Relaxed structures: SiGe

In SiGe, one Ge atom in 16 was replaced by P or Sb. All runs used one cell of 32 atoms, in which the atoms and the lattice relaxed.

P substituting for Ge in SiGe (F-43m), 1 in 16, relaxed in PBEsol (VASP):
{"group": "I-43m", "cell": {"a": 11.035}, "sites": [["Ge", "6b", 0, 0, 0.5], ["Ge", "24g", 0.0017, 0.2488, 0.7512], ["P", "2a", 0, 0, 0], ["Si", "8c", 0.1223, 0.1223, 0.1223], ["Si", "24g", 0.1245, 0.374, 0.374]]}

Sb substituting for Ge in SiGe (F-43m), 1 in 16, relaxed in PBEsol (VASP):
{"group": "I-43m", "cell": {"a": 11.122}, "sites": [["Ge", "6b", 0, 0, 0.5], ["Ge", "24g", 0.0015, 0.2523, 0.7477], ["Sb", "2a", 0, 0, 0], ["Si", "8c", 0.134, 0.134, 0.134], ["Si", "24g", 0.1241, 0.1241, 0.6246]]}
